Computed properties of BaNiCu (P-6m2)

BaNiCu was built from BaNiZn (P-6m2) by replacing Zn by Cu.

How was it computed?
Our DFT code relaxed the cell in r2SCAN, with our DFT code's soft PAW datasets, plane waves to 500 eV, Gaussian smearing of 0.1 eV. A copy was also relaxed with PBEsol (our DFT code).

Computing times, on virtual CPUs of a shared AMD EPYC server
Method | k-points | One run
r2SCAN (our DFT code) | 9×9×8 | 39 s on 1 CPU
PBEsol (our DFT code) | 9×9×8 | 24 s on 1 CPU
r2SCAN+rVV10 (our DFT code) | 9×9×8 | 23 s on 1 CPU
HSE06 (our DFT code) | 7×7×7 | 49 s on 2 CPUs
HSEsol (our DFT code) | 7×7×7 | 53 s on 2 CPUs
RPA@r2SCAN (VASP) | n/a | not given
One run is the wall time to compute the 3-atom cell from scratch, at fixed geometry with those k-points, plus any analysis of its bands, orbitals and charges, which differs between methods. The RPA's time for a cell covers about twenty starts of its program, on the primitive cell and several k-meshes, which count as one run.

The properties listed below are for a state with no moment on Ni. The plasma energy is the unscreened one, from the bands' slopes on the Fermi surface, which was sampled on a fine grid of its own, and not on the k-mesh. It is not the plasmon's energy, which is shifted by transitions between bands. Among metals that have been measured, Drude fits to optical data mostly come within 10% of such values for simple and noble metals. They are up to about 40% lower for transition metals and their compounds, and lower still for strongly correlated ones. The mean over directions is a root mean square, and can be far from the value in any one direction: here the values in the basal plane and along c differ by a factor of up to 1.5. The resistivity is only the part that phonons cause in a perfect, ordered crystal, by the Boltzmann equation with harmonic phonons and no thermal expansion. In tests, half of 74 compounds measured 1.1 to 2 times r2SCAN's value, or 1.2 to 2.1 times PBEsol's, in part from their defects. A quarter measured more, carbides often several times as much, and a few about a third less than was computed. The mean over directions is the inverse of the mean conductivity, and is near a polycrystal's value.

What does the calculation predict?
Method | Formation energy (eV/atom) | Volume per atom (Å³) | Resistivity from phonons at 300 K (mean over directions), in μΩ cm | Drude plasma energy (mean over directions), in eV
r2SCAN | 0.109 | 23.01 | 14.1 | 3.65
PBEsol | 0.106 | 22.04 | 14.3 | 3.63

It has no band gap in r2SCAN. It has none in HSE06 or HSEsol either.

What is known of its stability?
At 0 K, r2SCAN finds no imaginary vibration in a supercell of 144 atoms. In r2SCAN it is unstable against its elements. The RPA's numerical error is about 5 meV per atom in a crystal with a clear gap and 15 in one without, or at times three times that, so it doesn't resolve smaller differences. Its formation energies count from magnetic elements whose own energies can be 0.1 to 0.2 eV per atom off. In RPA@r2SCAN (VASP), at the r2SCAN geometry, this crystal's formation energy from the elements is 0.049 eV/atom.

Where are the atoms?
data_BaNiCu
_symmetry_space_group_name_H-M 'P-6m2'
_symmetry_Int_Tables_number 187
_cell_length_a 4.182
_cell_length_b 4.182
_cell_length_c 4.557
_cell_angle_alpha 90
_cell_angle_beta 90
_cell_angle_gamma 120
loop_
_atom_site_label
_atom_site_fract_x
_atom_site_fract_y
_atom_site_fract_z
Ni1 0.3333 0.6667 0.5
Cu1 0.6667 0.3333 0.5
Ba1 0 0 0